Crystal record: TiTa4Hf5 (P4/mmm)

This crystal was built from TiTa4Mn5 (P4/mmm) by replacing Mn by Hf.

We optimised the atoms and lattice with plane-wave r2SCAN in our DFT code, keeping the symmetry. For comparison we relaxed it with PBEsol (our DFT code), the machine-learned potential PET-OMat-S and r2SCAN-L (VASP).

Computing times, on virtual CPUs of a shared AMD EPYC server
Method | k-points | One run
r2SCAN (our DFT code) | 9×9×2 | 68 s on 1 CPU
PBEsol (our DFT code) | 9×9×2 | 45 s on 1 CPU
LAK (VASP) | 9×9×2 | not given
r2SCAN-L (VASP) | 9×9×2 | not given
PET-OMat-S | n/a | under 1 s on 1 CPU
One run is the wall time to compute the 10-atom cell from scratch, at fixed geometry with those k-points, plus any analysis of its bands, orbitals and charges, which differs between methods.

A machine-learned potential finds that this structure, once disturbed, distorts and gains at least 39 meV per atom. r2SCAN-L is an orbital-free form of r2SCAN, which takes the density's Laplacian in place of the kinetic energy density. The density of states is a broadened average over interpolated bands, and can be 20% or more from the value at the Fermi level itself.

data_TiTa4Hf5
_symmetry_space_group_name_H-M 'P4/mmm'
_symmetry_Int_Tables_number 123
_cell_length_a 3.562
_cell_length_b 3.562
_cell_length_c 15.739
_cell_angle_alpha 90
_cell_angle_beta 90
_cell_angle_gamma 90
loop_
_atom_site_label
_atom_site_fract_x
_atom_site_fract_y
_atom_site_fract_z
Ti1 0 0 0
Hf1 0.5 0.5 0.5
Hf2 0.5 0.5 0.0991
Hf3 0.5 0.5 0.3008
Ta1 0 0 0.1955
Ta2 0 0 0.4082

At 0 K, PBEsol finds it unstable, with imaginary vibration at the zone centre (down to 33i cm⁻¹). In r2SCAN it is unstable against its elements.

Property | r2SCAN | PBEsol | PET-OMat-S | r2SCAN-L
Formation energy (eV/atom) | 0.205 | 0.178 | 0.163 | 0.189
Volume per atom (Å³) | 19.97 | 19.32 | 20.12 | 20.05
Bulk modulus (GPa) | 129 | 134 | 114 | n/a
Density of states at E_F (states/eV per atom) | 1.59 | 1.66 | n/a | 1.74
Shear modulus (GPa) | 38 | 29 | 32 | n/a
Highest phonon at Γ (cm⁻¹) | n/a | 194 | 170 | n/a

It has no band gap in r2SCAN, and the states at the Fermi level are mainly Ta d and Hf d.